Relaxed structures from a DFT study of C on Ge's site in GeO2 (P3121)

They can include metastable forms and reference structures, such as a clean host or a free molecule. Learned potentials proposed many of the starting structures, and made any amorphous part.

A periodic cell (CGe23O48, charge +3, atomic moments summing to 0.9 μB), relaxed in r2SCAN:
72
Lattice="-4.9875 -8.6387 0 -9.9751 0 0 0 0 -11.3487" pbc="T T T"
Ge -8.66 -6.239 -11.32
Ge -1.111 -1.911 -11.274
Ge -6.103 -1.917 -11.244
O -9.318 -4.666 -10.891
O -1.778 -0.34 -10.859
O -4.118 -4.433 -10.814
O -6.626 -0.29 -10.566
O -8.828 -7.287 -9.908
O -6.349 -2.971 -9.868
O -11.151 -2.861 -9.782
O -13.504 -7.891 -9.726
C -12.218 -8.611 -9.478
Ge -5.268 -4.32 -9.466
Ge -2.807 -0.004 -9.456
Ge -10.251 -4.326 -9.44
O -8.588 -0.551 -9.302
O -6.177 -5.779 -9.123
O -11.336 -5.672 -9.039
O -3.832 -1.364 -9.003
O -11.638 -8.346 -8.363
O -6.765 -8.307 -8.055
O -9.1 -4.215 -8.093
O -4.331 -3.982 -8.018
Ge -11.099 -6.731 -7.665
Ge -6.105 -6.734 -7.635
Ge -3.671 -2.41 -7.589
O -9.481 -7.093 -7.091
O -4.444 -6.96 -7.103
O -2.024 -2.709 -7.043
Ge -8.668 -3.312 -6.68
O -6.972 -2.939 -6.736
O -6.987 -5.97 -6.292
O -11.923 -6.136 -6.245
O -9.511 -1.862 -6.195
O -4.479 -1.661 -6.205
Ge -8.604 -6.372 -5.75
Ge -13.592 -6.282 -5.702
Ge -1.237 -1.926 -5.688
Ge -6.061 -1.979 -5.539
O -9.152 -4.624 -5.345
O -6.78 -0.417 -5.191
O -1.789 -0.333 -5.211
O -4.16 -4.695 -5.121
O -13.776 -7.295 -4.27
O -8.767 -7.265 -4.253
O -11.301 -2.983 -4.26
O -6.102 -2.925 -4.037
Ge -10.193 -4.252 -3.81
Ge -7.765 -0.004 -3.782
Ge -2.772 -0.006 -3.781
Ge -5.206 -4.394 -3.747
O -11.088 -5.721 -3.52
O -6.31 -5.667 -3.297
O -8.782 -1.356 -3.296
O -3.772 -1.39 -3.31
O -6.777 -8.316 -2.352
O -11.772 -8.228 -2.37
O -9.143 -3.95 -2.439
O -4.163 -4.025 -2.213
Ge -11.049 -6.669 -2.02
Ge -6.224 -6.724 -1.871
Ge -8.597 -2.363 -1.86
Ge -3.607 -2.279 -1.811
O -9.465 -6.988 -1.357
O -4.523 -6.789 -1.361
O -1.993 -2.684 -1.264
O -6.93 -2.513 -1.313
Ge -3.683 -5.337 -0.878
O -11.962 -5.714 -0.818
O -7.011 -5.946 -0.512
O -9.428 -1.679 -0.464
O -4.487 -1.556 -0.473

A periodic cell (CGe53O108, charge +3, atomic moments summing to 0.9 μB), relaxed in r2SCAN:
162
Lattice="7.4813 -4.3193 -11.3487 0 8.6387 -11.3487 7.4813 4.3193 11.3487" pbc="T T T"
O 7.955 2.476 -17.494
Ge 6.254 2.429 -16.974
O 5.735 4.015 -16.486
O 8.607 5.585 -15.673
O 3.676 5.742 -15.613
O 6.247 1.372 -15.524
Ge 9.703 4.307 -15.187
Ge 7.22 0.001 -15.13
Ge 4.679 4.395 -15.103
O 8.725 2.88 -14.717
O 6.16 7.34 -14.67
O 11.156 7.217 -14.644
O 8.331 0.3 -13.657
O 10.669 4.622 -13.744
O 5.662 4.754 -13.683
Ge 8.9 2.062 -13.186
Ge 11.33 6.18 -13.22
Ge 6.349 6.316 -13.247
O 5.539 1.727 -12.767
O 8.008 6.029 -12.754
O 3.01 6.195 -12.687
Ge 8.779 -1.021 -12.276
O 7.974 2.719 -11.871
O 10.518 6.91 -11.839
O 5.54 7.047 -11.836
Ge 6.299 2.457 -11.354
Ge 3.918 6.72 -11.292
Ge 8.84 6.711 -11.35
Ge 13.791 6.667 -11.289
O 8.309 -0.133 -10.877
O 5.697 4.032 -10.864
O 10.718 3.954 -10.874
O 8.232 8.288 -10.869
O 13.175 8.253 -10.845
O 3.406 8.357 -10.577
O 6.135 1.377 -9.963
O 8.645 5.644 -9.954
O 11.164 1.329 -9.903
O 3.665 5.717 -9.879
O 13.753 5.695 -9.804
Ge 7.206 0.063 -9.496
Ge 9.696 4.321 -9.47
Ge 7.233 8.639 -9.456
Ge 12.151 8.64 -9.455
C 2.822 8.67 -9.477
Ge 4.707 4.35 -9.437
O 1.425 8.089 -9.299
O 6.268 -1.371 -9.104
O 3.681 2.993 -9.007
O 8.682 2.957 -9.011
O 6.189 7.296 -8.992
O 11.153 7.278 -8.969
O 3.389 8.929 -8.352
O 8.222 0.36 -8.091
O 10.699 4.661 -8.058
O 13.175 9.027 -8.066
O 5.711 4.693 -8.034
O 8.235 8.989 -8.046
Ge 6.308 -2.343 -7.619
Ge 3.902 1.935 -7.614
Ge 8.892 1.918 -7.598
Ge 11.303 6.232 -7.556
Ge 6.39 6.254 -7.58
O 7.983 -2.636 -7.142
O 5.555 1.715 -7.078
O 10.552 1.654 -7.074
O 8.043 6.014 -7.058
O 5.534 10.224 -7.074
O 12.955 5.953 -6.977
O 2.991 5.727 -6.793
Ge 1.302 5.342 -6.639
O 3.01 2.695 -6.267
O 10.489 -1.875 -6.219
O 5.504 -1.592 -6.238
O 8.084 2.617 -6.192
O 5.516 6.992 -6.227
O 10.521 6.958 -6.155
O 13.021 2.591 -6.143
Ge 8.796 -1.982 -5.722
Ge 3.847 -1.861 -5.69
Ge 1.415 2.259 -5.725
Ge 6.413 2.418 -5.7
Ge 11.334 2.366 -5.659
Ge 8.852 6.717 -5.651
Ge 3.931 6.661 -5.589
O 0.849 4.023 -5.255
O 3.188 8.222 -5.258
O 8.243 -0.396 -5.216
O 3.181 -0.304 -5.169
O 10.74 3.945 -5.17
O 5.814 4.011 -5.23
O 8.232 8.287 -5.159
O 6.218 1.365 -4.293
O 8.669 5.653 -4.255
O 11.166 1.308 -4.248
O 1.24 1.439 -4.194
O 6.16 9.935 -4.24
O 3.812 5.694 -4.119
Ge 12.159 -0.076 -3.81
Ge 7.235 0.009 -3.817
Ge 4.865 4.316 -3.78
Ge 9.71 4.319 -3.781
Ge 2.217 0.013 -3.726
Ge 7.238 8.63 -3.744
O 3.805 2.947 -3.44
O 13.719 2.956 -3.386
O 8.668 2.986 -3.305
O 6.221 7.275 -3.268
O 11.166 7.333 -3.313
O 8.606 11.692 -3.237
O 13.218 0.308 -2.431
O 8.231 0.35 -2.403
O 10.742 4.694 -2.393
O 3.188 0.417 -2.308
O 5.816 4.63 -2.334
O 8.248 9.036 -2.347
Ge 3.926 1.978 -1.972
Ge 8.85 1.92 -1.91
Ge 13.732 1.897 -1.941
Ge 6.414 6.221 -1.861
Ge 11.333 6.274 -1.903
Ge 8.799 10.622 -1.838
O 10.519 1.678 -1.407
O 0.47 1.846 -1.423
O 8.084 6.019 -1.366
O 5.513 1.648 -1.336
O 3.012 5.941 -1.294
O 5.506 10.232 -1.321
O 2.985 2.906 -0.766
O 12.953 2.682 -0.582
O 8.042 2.624 -0.503
O 5.556 6.927 -0.483
O 10.552 6.985 -0.487
O 7.984 11.278 -0.421
Ge 6.388 2.384 0.018
Ge 11.301 2.406 -0.006
Ge 8.892 6.721 0.037
Ge 3.903 6.705 0.052
O 5.705 3.944 0.468
O 10.695 3.977 0.493
O 8.219 8.279 0.526
O 6.188 1.343 1.43
O 11.15 1.362 1.409
O 8.685 5.685 1.452
O 1.5 0.751 1.632
Ge 4.706 4.29 1.876
Ge 9.695 4.318 1.908
Ge 7.207 8.577 1.933
O 3.663 2.926 2.322
O 8.642 2.998 2.394
O 6.132 7.266 2.401
O 5.702 4.608 3.299
O 10.722 4.684 3.308
O 8.312 8.771 3.313
Ge 3.912 1.917 3.733
Ge 8.838 1.929 3.787
Ge 6.298 6.183 3.791
O 10.515 1.727 4.279
O 7.974 5.921 4.306
O 8.004 2.606 5.193
Ge 6.345 2.318 5.684
O 5.654 3.88 6.116

A periodic cell (CGe53O108, charge +3, atomic moments summing to 0.9 μB), relaxed in r2SCAN:
162
Lattice="7.4813 -4.3193 -11.3487 0 8.6387 -11.3487 7.4813 4.3193 11.3487" pbc="T T T"
O 7.915 2.633 -17.309
Ge 6.167 2.513 -16.949
O 5.678 4.109 -16.456
O 8.601 5.647 -15.657
O 3.583 5.82 -15.581
Ge 9.695 4.362 -15.186
Ge 7.185 0.121 -15.083
Ge 4.628 4.503 -15.074
O 8.724 2.976 -14.679
O 11.079 7.364 -14.686
O 8.376 0.395 -13.834
O 10.699 4.714 -13.784
O 5.599 4.85 -13.647
Ge 8.978 1.974 -13.256
Ge 11.311 6.293 -13.305
Ge 6.327 6.396 -13.215
O 5.674 1.774 -12.849
O 7.982 6.064 -12.735
O 2.999 6.2 -12.7
O 10.536 6.931 -11.855
O 8.141 2.573 -11.83
O 5.495 7.146 -11.821
Ge 6.442 2.401 -11.379
Ge 13.748 6.654 -11.368
Ge 3.877 6.749 -11.291
Ge 8.863 6.719 -11.35
O 5.822 3.97 -10.864
O 8.252 8.294 -10.868
O 8.263 -0.508 -10.813
O 10.78 3.957 -10.831
O 13.23 8.209 -10.754
O 3.046 8.318 -10.771
O 13.472 5.391 -10.131
O 11.127 1.246 -10.005
O 6.195 1.286 -10.033
O 8.669 5.634 -9.967
O 3.72 5.685 -9.918
C 2.693 9.04 -9.77
Ge 7.194 -0.048 -9.474
Ge 4.782 4.331 -9.487
Ge 9.71 4.315 -9.46
Ge 7.205 8.64 -9.493
Ge 12.113 8.624 -9.446
O 6.136 -1.38 -9.028
O 3.701 3.014 -9.043
O 8.678 2.959 -9.022
O 6.179 7.284 -9.024
O 11.09 7.267 -9
O 3.286 8.961 -8.619
O 0.662 5.336 -8.168
O 8.18 0.348 -8.068
O 8.166 9.004 -8.06
O 5.721 4.697 -8.038
O 10.716 4.663 -8.047
O 13.038 9.02 -7.995
Ge 6.207 -2.365 -7.558
Ge 8.83 1.92 -7.601
Ge 3.871 1.969 -7.634
Ge 6.402 6.261 -7.603
Ge 11.288 6.254 -7.566
O 7.879 -2.654 -7.099
O 10.5 1.676 -7.092
O 5.51 1.762 -7.06
O 8.058 6.033 -7.077
O 5.398 10.185 -7.121
O 12.975 6.097 -7.044
O 2.995 5.82 -6.755
Ge 1.324 5.542 -6.428
O 10.402 -1.871 -6.294
O 2.935 2.763 -6.332
O 5.42 -1.575 -6.188
O 12.969 2.643 -6.216
O 8.033 2.666 -6.213
O 5.568 7.015 -6.228
O 10.518 6.987 -6.159
Ge 1.353 2.324 -5.755
Ge 8.732 -1.954 -5.732
Ge 3.751 -1.815 -5.682
Ge 11.283 2.436 -5.704
Ge 6.372 2.466 -5.685
Ge 8.843 6.758 -5.666
Ge 3.986 6.748 -5.565
O 0.755 4.104 -5.369
O 3.202 8.29 -5.264
O 8.201 -0.355 -5.239
O 3.047 -0.258 -5.228
O 5.773 4.048 -5.169
O 10.684 4.016 -5.231
O 8.195 8.326 -5.202
O 6.196 1.408 -4.285
O 11.152 1.419 -4.268
O 13.532 5.645 -4.272
O 8.667 5.72 -4.251
O 6.077 9.957 -4.312
O 1.204 1.529 -4.208
O 3.801 5.765 -4.12
Ge 12.143 0.036 -3.828
Ge 7.232 0.063 -3.818
Ge 9.719 4.384 -3.794
Ge 7.209 8.714 -3.794
Ge 2.169 0.094 -3.737
Ge 4.828 4.388 -3.719
O 13.827 2.969 -3.353
O 6.157 -1.234 -3.299
O 3.755 3.05 -3.336
O 8.674 3.063 -3.293
O 11.164 7.398 -3.313
O 6.209 7.368 -3.218
O 13.229 0.373 -2.469
O 3.27 0.419 -2.4
O 8.279 0.399 -2.439
O 10.816 4.732 -2.447
O 8.249 9.11 -2.426
O 5.77 4.746 -2.271
Ge 3.968 1.971 -1.961
Ge 11.466 6.293 -1.971
Ge 13.883 1.902 -1.919
Ge 8.901 1.963 -1.931
Ge 6.481 6.296 -1.852
Ge 8.794 10.675 -1.844
O 10.582 1.732 -1.468
O 5.524 10.407 -1.512
O 5.623 1.728 -1.444
O 8.14 5.906 -1.444
O 3.18 6.073 -1.432
O 0.558 1.544 -1.327
O 3.115 2.637 -0.555
O 13.055 2.647 -0.557
O 8.11 2.621 -0.489
O 10.674 6.938 -0.52
O 5.667 7.035 -0.365
O 7.979 11.184 -0.365
Ge 1.473 2.331 -0.05
Ge 9.023 6.594 -0.075
Ge 6.434 2.404 -0.022
Ge 11.38 2.397 -0.045
Ge 3.909 6.709 0.038
O 8.191 8.123 0.276
O 5.79 3.968 0.48
O 10.758 3.958 0.485
Ge 6.723 8.127 1.227
O 11.138 1.33 1.341
O 1.702 1.222 1.423
O 6.152 1.325 1.353
O 8.74 5.652 1.384
Ge 4.718 4.264 1.846
Ge 9.736 4.278 1.888
O 3.626 2.953 2.272
O 5.918 6.977 2.27
O 8.635 3 2.369
O 7.901 8.382 2.906
O 5.649 4.512 3.335
O 10.71 4.705 3.305
Ge 3.781 1.883 3.65
Ge 8.764 1.942 3.781
Ge 6.23 6.102 3.796
O 10.431 1.74 4.297
O 7.921 5.938 4.285
O 7.873 2.638 5.133
Ge 6.206 2.345 5.605
O 5.571 3.923 6.066
O 8.552 3.16 8.157

A periodic cell (CGe23O48, charge +3, net moment 1 μB), relaxed in HSE06:
72
Lattice="-4.9875 -8.6387 0 -9.9751 0 0 0 0 -11.3487" pbc="T T T"
Ge -6.076 -1.981 -11.282
O -9.286 -4.829 -11.114
O -6.918 -0.441 -10.757
O -4.101 -4.851 -10.741
O -1.668 -0.357 -10.739
O -11.36 -3.091 -10.169
O -8.815 -7.363 -10.094
O -13.237 -7.493 -10.025
Ge -10.563 -4.585 -10.011
O -6.188 -3.047 -9.939
C -12.266 -8.306 -9.816
Ge -2.817 -0.01 -9.475
Ge -5.173 -4.375 -9.447
O -11.506 -5.712 -9.124
O -6.224 -5.688 -9.037
O -3.814 -1.352 -9.014
O -11.692 -8.33 -8.661
O -9.427 -4.398 -8.419
O -9.22 -3.166 -8.118
O -6.952 -8.194 -8.029
O -4.243 -3.936 -8.043
Ge -11.307 -6.772 -7.757
Ge -6.247 -6.674 -7.611
Ge -3.651 -2.364 -7.604
O -9.686 -6.965 -7.164
O -2 -2.499 -7.052
O -4.675 -6.97 -6.974
O -7.015 -2.788 -6.614
O -12.124 -6.186 -6.375
O -7.222 -5.838 -6.406
Ge -8.666 -3.034 -6.335
O -4.477 -1.629 -6.252
O -9.586 -1.668 -5.889
Ge -8.781 -6.284 -5.846
Ge -3.755 -6.261 -5.689
Ge -1.349 -1.778 -5.617
Ge -5.987 -1.886 -5.476
O -9.328 -4.495 -5.414
O -4.223 -4.673 -5.161
O -1.926 -0.223 -5.166
O -6.726 -0.354 -5.146
O -13.757 -7.267 -4.274
O -8.853 -7.108 -4.34
O -11.476 -2.935 -4.299
O -6.094 -2.885 -4.066
Ge -12.717 -8.558 -3.777
Ge -10.351 -4.114 -3.77
Ge -7.849 -8.436 -3.748
Ge -5.102 -4.269 -3.705
O -11.159 -5.58 -3.393
O -3.891 -1.109 -3.261
O -6.121 -5.589 -3.246
O -8.715 -1.238 -3.234
O -9.17 -3.805 -2.564
O -11.738 -8.132 -2.4
O -6.77 -8.134 -2.425
O -4.105 -3.826 -2.35
Ge -10.988 -6.635 -2.002
Ge -6.015 -6.667 -1.894
Ge -8.576 -2.297 -1.87
Ge -3.652 -2.203 -1.916
O -9.354 -6.979 -1.543
O -1.975 -2.36 -1.495
O -4.397 -7.019 -1.326
O -6.96 -2.552 -1.299
O -11.811 -5.952 -0.576
O -6.873 -6.024 -0.518
O -9.442 -1.754 -0.466
O -4.488 -1.596 -0.491
Ge -8.519 -6.362 -0.14
Ge -13.45 -6.301 -0.063
Ge -1.145 -1.857 -0.063

A periodic cell (CGe23O48, charge +2), relaxed in HSE06:
72
Lattice="-4.9875 -8.6387 0 -9.9751 0 0 0 0 -11.3487" pbc="T T T"
Ge -8.585 -6.307 -11.317
Ge -5.994 -2.094 -11.268
Ge -11.07 -1.937 -11.314
O -9.22 -4.759 -10.838
O -4.226 -4.647 -10.809
O -1.75 -0.407 -10.832
O -12.95 -8.295 -10.41
O -6.102 -0.664 -10.121
O -8.771 -7.383 -9.953
O -13.717 -7.19 -10.012
O -6.389 -3.22 -10.023
O -11.077 -2.907 -9.858
C -11.955 -8.549 -9.618
Ge -10.18 -4.326 -9.469
Ge -2.776 -0.083 -9.463
Ge -5.291 -4.429 -9.435
O -6.222 -5.824 -9.023
O -11.308 -5.581 -9.021
O -3.729 -1.456 -8.995
O -11.869 -8.141 -8.424
O -9.147 -4.177 -8.062
O -6.832 -8.343 -8.035
O -4.381 -3.981 -8.028
Ge -11.229 -6.618 -7.653
Ge -6.175 -6.806 -7.59
Ge -3.719 -2.443 -7.566
O -9.654 -7.016 -7.049
O -4.58 -7.021 -6.973
O -2.127 -2.733 -6.937
O -7.084 -2.899 -6.723
Ge -8.742 -3.315 -6.648
O -12.086 -6.067 -6.279
O -7.114 -6.029 -6.325
O -4.605 -1.663 -6.283
O -9.613 -1.914 -6.161
Ge -8.697 -6.375 -5.755
Ge -3.735 -6.256 -5.669
Ge -6.143 -1.966 -5.562
Ge -1.305 -1.95 -5.633
O -9.21 -4.624 -5.325
O -4.308 -4.698 -5.164
O -6.819 -0.41 -5.195
O -1.846 -0.379 -5.166
O -13.742 -7.256 -4.253
O -8.799 -7.277 -4.291
O -11.302 -2.995 -4.225
O -6.175 -2.913 -4.106
Ge -12.727 -8.579 -3.785
Ge -7.774 -8.601 -3.749
Ge -5.204 -4.302 -3.72
Ge -10.186 -4.212 -3.748
O -11.062 -5.636 -3.365
O -6.277 -5.584 -3.256
O -8.762 -1.244 -3.258
O -3.748 -1.308 -3.228
O -9.068 -3.844 -2.488
O -11.703 -8.177 -2.433
O -6.753 -8.2 -2.412
O -4.162 -3.945 -2.366
Ge -11.041 -6.657 -1.941
Ge -6.138 -6.664 -1.897
Ge -3.555 -2.39 -1.869
Ge -8.577 -2.274 -1.874
O -4.48 -6.883 -1.415
O -9.442 -6.948 -1.348
O -1.926 -2.649 -1.323
O -6.931 -2.35 -1.328
O -11.94 -5.963 -0.609
O -6.957 -6.031 -0.499
O -4.398 -1.773 -0.465
O -9.431 -1.716 -0.48
Ge -3.621 -6.108 -0.133

A periodic cell (CGe23O48, charge +1, net moment 1 μB), relaxed in HSE06:
72
Lattice="-4.9875 -8.6387 0 -9.9751 0 0 0 0 -11.3487" pbc="T T T"
Ge -13.55 -6.399 -11.246
O -6.625 -0.443 -10.963
O -9.26 -4.732 -10.884
O -1.759 -0.372 -10.898
O -4.171 -4.891 -10.685
O -8.795 -7.353 -9.998
O -6.232 -3.078 -10.034
O -11.224 -2.907 -10.021
O -13.614 -7.498 -9.774
Ge -10.185 -4.192 -9.524
Ge -2.77 -0.025 -9.513
Ge -5.239 -4.357 -9.412
C -13.065 -8.33 -8.975
O -3.785 -1.331 -8.975
O -6.278 -5.654 -8.919
O -11.233 -5.442 -8.908
O -8.65 -0.818 -8.838
O -12.024 -8.079 -8.275
O -9.084 -3.626 -8.298
O -6.776 -8.27 -8.126
O -4.271 -3.906 -8.042
Ge -6.209 -6.735 -7.558
Ge -11.202 -6.576 -7.62
Ge -3.611 -2.366 -7.579
Ge -8.536 -2.169 -7.574
O -9.622 -7.029 -7.09
O -1.959 -2.595 -7.081
O -6.906 -2.43 -7.098
O -4.578 -6.987 -7.009
O -12.068 -6.069 -6.228
O -7.117 -6.077 -6.235
O -4.42 -1.705 -6.178
O -9.471 -1.619 -6.237
Ge -8.744 -6.362 -5.711
Ge -3.719 -6.305 -5.656
Ge -1.133 -1.93 -5.698
Ge -6.055 -1.923 -5.649
O -9.395 -4.824 -5.239
O -4.312 -4.756 -5.181
O -6.707 -0.39 -5.155
O -1.741 -0.394 -5.165
O -8.818 -7.396 -4.321
O -13.75 -7.345 -4.268
O -11.233 -3.002 -4.332
O -6.267 -3.039 -4.327
Ge -10.264 -4.345 -3.802
Ge -5.243 -4.337 -3.771
Ge -7.721 -0.011 -3.787
Ge -2.74 -0.006 -3.79
O -8.733 -1.336 -3.312
O -3.75 -1.328 -3.285
O -6.19 -5.673 -3.204
O -11.307 -5.604 -3.204
O -9.19 -3.943 -2.489
O -11.742 -8.249 -2.397
O -6.747 -8.239 -2.407
O -4.193 -3.948 -2.439
Ge -11.105 -6.721 -1.88
Ge -8.595 -2.406 -1.946
Ge -3.547 -2.416 -1.946
Ge -6.102 -6.735 -1.825
O -1.896 -2.611 -1.451
O -9.452 -6.926 -1.404
O -6.942 -2.643 -1.442
O -4.512 -7.097 -1.173
O -9.408 -1.732 -0.555
O -6.976 -6.036 -0.493
O -4.379 -1.861 -0.52
O -11.934 -6.174 -0.432
Ge -6.041 -2.059 -0.08
Ge -1.099 -1.89 -0.082
Ge -8.627 -6.278 -0.014

A periodic cell (CGe23O48), relaxed in HSE06:
72
Lattice="-4.9875 -8.6387 0 -9.9751 0 0 0 0 -11.3487" pbc="T T T"
Ge -13.483 -6.503 -11.214
Ge -6.2 -1.873 -11.189
O -9.224 -4.704 -10.865
O -1.81 -0.372 -10.834
O -4.154 -4.982 -10.676
O -6.797 -0.334 -10.552
O -8.796 -7.313 -9.98
O -6.218 -3.099 -9.964
O -11.258 -2.965 -9.998
O -13.404 -7.583 -9.815
Ge -7.798 -8.637 -9.458
Ge -10.189 -4.235 -9.491
C -7.597 -0.001 -9.459
Ge -5.203 -4.401 -9.423
O -8.411 -1.06 -9.104
O -11.203 -5.538 -8.95
O -6.27 -5.672 -8.914
O -3.806 -1.325 -8.937
O -11.785 -8.303 -8.366
O -9.139 -3.657 -8.237
O -6.8 -8.264 -8.08
O -4.236 -3.931 -8.051
Ge -11.187 -6.766 -7.728
Ge -8.492 -2.136 -7.701
Ge -3.611 -2.386 -7.561
Ge -6.192 -6.731 -7.537
O -9.578 -7.045 -7.106
O -1.956 -2.59 -7.076
O -6.931 -2.534 -7.062
O -4.575 -6.966 -6.98
O -9.457 -1.519 -6.378
O -12.023 -6.166 -6.32
O -7.1 -6.063 -6.221
O -4.432 -1.76 -6.156
Ge -11.046 -1.881 -5.751
Ge -8.741 -6.352 -5.732
Ge -3.648 -6.303 -5.673
Ge -6.08 -1.975 -5.654
O -9.328 -4.795 -5.236
O -6.681 -0.424 -5.152
O -1.753 -0.391 -5.163
O -4.187 -4.749 -5.104
O -11.129 -2.929 -4.359
O -8.805 -7.374 -4.325
O -13.686 -7.333 -4.271
O -6.267 -3.082 -4.319
Ge -10.201 -4.292 -3.82
Ge -7.669 0 -3.783
Ge -2.749 0 -3.784
Ge -5.212 -4.346 -3.747
O -8.695 -1.308 -3.296
O -6.139 -5.709 -3.211
O -11.254 -5.556 -3.247
O -3.812 -1.269 -3.243
O -9.177 -3.889 -2.463
O -11.67 -8.213 -2.414
O -6.745 -8.245 -2.402
O -4.34 -3.844 -2.33
Ge -11.07 -6.662 -1.911
Ge -8.635 -2.337 -1.893
Ge -6.06 -6.756 -1.816
Ge -3.751 -2.288 -1.834
O -9.421 -6.877 -1.41
O -2.112 -2.577 -1.343
O -4.472 -7.12 -1.189
O -7.035 -2.475 -1.246
O -9.562 -1.674 -0.586
O -11.922 -6.104 -0.503
O -6.946 -6.047 -0.491
O -4.59 -1.595 -0.461
Ge -8.601 -6.25 -0.006
Ge -1.204 -1.906 -0.028

A periodic cell (CGe23O48, charge -2), relaxed in HSE06:
72
Lattice="-4.9875 -8.6387 0 -9.9751 0 0 0 0 -11.3487" pbc="T T T"
Ge -8.625 -6.298 -11.31
Ge -6.447 -1.816 -11.316
O -1.711 -0.414 -10.853
O -9.249 -4.761 -10.832
O -4.219 -4.698 -10.837
O -11.412 -7.969 -10.388
O -6.397 -3.157 -9.988
O -11.22 -3.014 -10.036
O -8.64 -7.316 -9.905
O -13.403 -7.125 -9.841
C -12.239 -7.693 -9.559
Ge -5.279 -4.315 -9.489
Ge -2.69 -0.056 -9.463
Ge -10.105 -4.189 -9.421
O -8.916 -1.259 -9.1
O -6.079 -5.801 -8.997
O -3.751 -1.32 -8.933
O -11.199 -5.415 -8.826
O -12.032 -7.865 -8.249
O -9.102 -3.877 -8.057
O -4.269 -3.931 -8.093
O -6.74 -8.311 -8.041
Ge -8.594 -2.176 -7.76
Ge -6.066 -6.782 -7.579
Ge -3.628 -2.406 -7.579
Ge -11.144 -6.528 -7.515
O -1.978 -2.633 -7.087
O -6.955 -2.442 -7.124
O -9.57 -7.033 -6.994
O -4.495 -7.029 -6.907
O -7.003 -6.075 -6.283
O -9.419 -1.755 -6.21
O -4.45 -1.763 -6.176
O -12.001 -5.989 -6.111
Ge -8.605 -6.353 -5.701
Ge -11.049 -2.001 -5.734
Ge -6.123 -1.951 -5.711
Ge -3.654 -6.307 -5.58
O -9.227 -4.817 -5.205
O -4.291 -4.773 -5.109
O -1.726 -0.5 -5.127
O -6.651 -0.4 -5.102
O -11.275 -3.123 -4.408
O -6.297 -3.062 -4.371
O -8.68 -7.393 -4.311
O -13.71 -7.384 -4.215
Ge -10.263 -4.415 -3.865
Ge -2.717 -0.088 -3.758
Ge -5.262 -4.297 -3.732
Ge -7.702 -0.078 -3.746
O -11.199 -5.798 -3.382
O -8.693 -1.427 -3.326
O -6.208 -5.673 -3.237
O -3.792 -1.316 -3.2
O -9.345 -4.015 -2.462
O -6.692 -8.261 -2.415
O -4.192 -3.915 -2.432
O -11.761 -8.274 -2.335
Ge -8.54 -2.545 -1.961
Ge -11.104 -6.725 -1.906
Ge -6.109 -6.727 -1.854
Ge -3.708 -2.362 -1.768
O -6.947 -2.942 -1.507
O -2.016 -2.566 -1.375
O -9.491 -6.972 -1.321
O -4.51 -7.011 -1.223
O -12.008 -5.836 -0.719
O -9.449 -1.772 -0.679
O -7.003 -6.071 -0.526
O -4.591 -1.792 -0.439
Ge -11.043 -1.947 -0.051
Ge -13.541 -6.195 -0.01

A periodic cell (CGe23O48, charge +1, net moment 1 μB), relaxed in HSE06:
72
Lattice="-4.9875 -8.6387 0 -9.9751 0 0 0 0 -11.3487" pbc="T T T"
Ge -13.479 -6.439 -11.265
Ge -6.172 -1.992 -11.22
O -9.243 -4.719 -10.899
O -1.802 -0.356 -10.831
O -4.137 -4.938 -10.686
O -6.987 -0.511 -10.503
O -8.815 -7.325 -9.991
O -11.226 -2.926 -9.978
O -6.236 -3.144 -9.946
O -13.339 -7.497 -9.811
Ge -10.198 -4.243 -9.532
Ge -2.816 0 -9.457
C -12.553 -8.506 -9.437
Ge -5.193 -4.434 -9.4
O -3.81 -1.338 -8.951
O -8.481 -0.964 -9.034
O -6.243 -5.722 -8.925
O -11.226 -5.506 -8.938
O -11.718 -8.249 -8.421
O -9.081 -3.717 -8.291
O -6.812 -8.281 -8.067
O -4.244 -3.941 -8.032
Ge -11.16 -6.703 -7.692
Ge -3.612 -2.39 -7.569
Ge -8.503 -2.265 -7.597
Ge -6.187 -6.755 -7.523
O -9.555 -7.01 -7.105
O -1.96 -2.608 -7.072
O -6.901 -2.525 -7.061
O -4.56 -6.985 -6.98
O -9.489 -1.527 -6.392
O -12.023 -6.168 -6.294
O -7.079 -6.05 -6.214
O -4.418 -1.744 -6.162
Ge -8.718 -6.329 -5.719
Ge -3.659 -6.303 -5.66
Ge -1.117 -1.878 -5.737
Ge -6.05 -1.962 -5.63
O -9.328 -4.768 -5.253
O -6.701 -0.423 -5.166
O -1.764 -0.372 -5.168
O -4.189 -4.745 -5.099
O -8.805 -7.351 -4.315
O -13.695 -7.333 -4.261
O -6.264 -3.077 -4.314
O -11.132 -2.914 -4.341
Ge -7.74 -8.621 -3.778
Ge -10.204 -4.288 -3.826
Ge -7.674 0.001 -3.781
Ge -5.212 -4.346 -3.74
O -11.258 -5.555 -3.261
O -8.7 -1.31 -3.298
O -3.81 -1.265 -3.25
O -6.138 -5.712 -3.212
O -9.181 -3.897 -2.467
O -11.663 -8.22 -2.419
O -6.745 -8.25 -2.393
O -4.352 -3.837 -2.314
Ge -11.045 -6.669 -1.94
Ge -8.649 -2.343 -1.903
Ge -6.068 -6.754 -1.817
Ge -3.736 -2.284 -1.845
O -9.403 -6.896 -1.429
O -2.107 -2.578 -1.331
O -7.035 -2.498 -1.272
O -4.475 -7.119 -1.184
O -9.544 -1.684 -0.571
O -11.888 -6.134 -0.506
O -6.939 -6.041 -0.485
O -4.591 -1.594 -0.457
Ge -8.597 -6.265 -0.018
Ge -1.199 -1.887 -0.029
